Relaxed structures: ZrTi3Mn2

The amount of Co in ZrTi3Mn2 was varied, by putting it in place of one Mn atom in cells of 24 and 12 atoms. In each cell the atoms and the lattice relaxed.

Co substituting for Mn in ZrTi3Mn2 (P4/mmm), 12.5% Co, relaxed in r2SCAN:
{"group": "I4mm", "cell": {"a": 6.007, "c": 20.475}, "sites": [["Co", "2a", 0, 0, 0.178], ["Mn", "2a", 0, 0, 0.3243], ["Mn", "2a", 0, 0, 0.6753], ["Mn", "2a", 0, 0, 0.824], ["Mn", "4b", 0, 0.5, 0.1748], ["Mn", "4b", 0, 0.5, 0.3237], ["Ti", "8c", 0.247, 0.247, 0.6098], ["Ti", "8c", 0.2481, 0.2481, 0.7505], ["Ti", "8c", 0.2499, 0.2499, 0.3889], ["Zr", "2a", 0, 0, 0.4997], ["Zr", "2a", 0, 0, 0.9966], ["Zr", "4b", 0, 0.5, 0.0044]]}

Co substituting for Mn in ZrTi3Mn2 (P4/mmm), 12.5% Co, relaxed in PBEsol:
{"group": "I4mm", "cell": {"a": 5.95, "c": 20.181}, "sites": [["Co", "2a", 0, 0, 0.1779], ["Mn", "2a", 0, 0, 0.3251], ["Mn", "2a", 0, 0, 0.675], ["Mn", "2a", 0, 0, 0.8244], ["Mn", "4b", 0, 0.5, 0.1743], ["Mn", "4b", 0, 0.5, 0.3239], ["Ti", "8c", 0.2471, 0.2471, 0.6084], ["Ti", "8c", 0.2484, 0.2484, 0.7505], ["Ti", "8c", 0.2497, 0.2497, 0.3907], ["Zr", "2a", 0, 0, 0.4982], ["Zr", "2a", 0, 0, 0.9958], ["Zr", "4b", 0, 0.5, 0.0044]]}

Co substituting for Mn in ZrTi3Mn2 (P4/mmm), 12.5% Co, relaxed in r2SCAN+rVV10:
{"group": "I4mm", "cell": {"a": 5.991, "c": 20.392}, "sites": [["Co", "2a", 0, 0, 0.1779], ["Mn", "2a", 0, 0, 0.3243], ["Mn", "2a", 0, 0, 0.6753], ["Mn", "2a", 0, 0, 0.8241], ["Mn", "4b", 0, 0.5, 0.1748], ["Mn", "4b", 0, 0.5, 0.3238], ["Ti", "8c", 0.2471, 0.2471, 0.6095], ["Ti", "8c", 0.2481, 0.2481, 0.7505], ["Ti", "8c", 0.2499, 0.2499, 0.3892], ["Zr", "2a", 0, 0, 0.4993], ["Zr", "2a", 0, 0, 0.9967], ["Zr", "4b", 0, 0.5, 0.0042]]}

Co substituting for Mn in ZrTi3Mn2 (P4/mmm), 12.5% Co, relaxed in HSE06:
{"group": "I4mm", "cell": {"a": 5.996, "c": 20.546}, "sites": [["Co", "2a", 0, 0, 0.1777], ["Mn", "2a", 0, 0, 0.3235], ["Mn", "2a", 0, 0, 0.6761], ["Mn", "2a", 0, 0, 0.8239], ["Mn", "4b", 0, 0.5, 0.1754], ["Mn", "4b", 0, 0.5, 0.3238], ["Ti", "8c", 0.246, 0.246, 0.6103], ["Ti", "8c", 0.2475, 0.2475, 0.7498], ["Ti", "8c", 0.2497, 0.2497, 0.387], ["Zr", "2a", 0, 0, 0.5022], ["Zr", "2a", 0, 0, 0.9993], ["Zr", "4b", 0, 0.5, 0.0051]]}

Co substituting for Mn in ZrTi3Mn2 (P4/mmm), 25% Co, relaxed in r2SCAN:
12
Lattice="-2.9951 2.9951 0 -2.9951 -2.9951 0 2.9951 0 10.2602" pbc="T T T"
Zr 0 0 0.012
Zr -2.995 0 0.095
Ti -1.498 -1.498 2.22
Ti -1.498 1.498 2.22
Mn -2.995 0 3.599
Co 0 0 3.639
Ti -1.498 -1.498 5.147
Ti -1.498 1.498 5.147
Mn -2.995 0 6.646
Mn 0 0 6.622
Ti -1.498 -1.498 7.977
Ti -1.498 1.498 7.977

Co substituting for Mn in ZrTi3Mn2 (P4/mmm), 25% Co, relaxed in PBEsol:
12
Lattice="-2.9715 2.9715 0 -2.9715 -2.9715 0 2.9715 0 10.0789" pbc="T T T"
Zr -2.972 0 0.094
Ti -1.486 -1.486 2.161
Ti -1.486 1.486 2.161
Mn -2.972 0 3.518
Co 0 0 3.562
Ti -1.486 -1.486 5.063
Ti -1.486 1.486 5.063
Mn -2.972 0 6.543
Mn 0 0 6.509
Ti -1.486 -1.486 7.881
Ti -1.486 1.486 7.881
Zr -2.972 0 10.037

Co substituting for Mn in ZrTi3Mn2 (P4/mmm), 25% Co, relaxed in r2SCAN+rVV10:
12
Lattice="-2.9879 2.9879 0 -2.9879 -2.9879 0 2.9879 0 10.2138" pbc="T T T"
Zr 0 0 0.005
Zr -2.988 0 0.089
Ti -1.494 -1.494 2.206
Ti -1.494 1.494 2.206
Mn -2.988 0 3.58
Co 0 0 3.62
Ti -1.494 -1.494 5.126
Ti -1.494 1.494 5.126
Mn -2.988 0 6.618
Mn 0 0 6.594
Ti -1.494 -1.494 7.95
Ti -1.494 1.494 7.95

Co substituting for Mn in ZrTi3Mn2 (P4/mmm), 25% Co, relaxed in HSE06:
12
Lattice="-2.9884 2.9884 0 -2.9884 -2.9884 0 2.9884 0 10.2979" pbc="T T T"
Zr -2.988 0 0.119
Zr 0 0 0.09
Ti -1.494 -1.494 2.222
Ti -1.494 1.494 2.222
Mn -2.988 0 3.633
Co 0 0 3.666
Ti -1.494 -1.494 5.148
Ti -1.494 1.494 5.148
Mn 0 0 6.646
Mn -2.988 0 6.666
Ti -1.494 -1.494 7.965
Ti -1.494 1.494 7.965
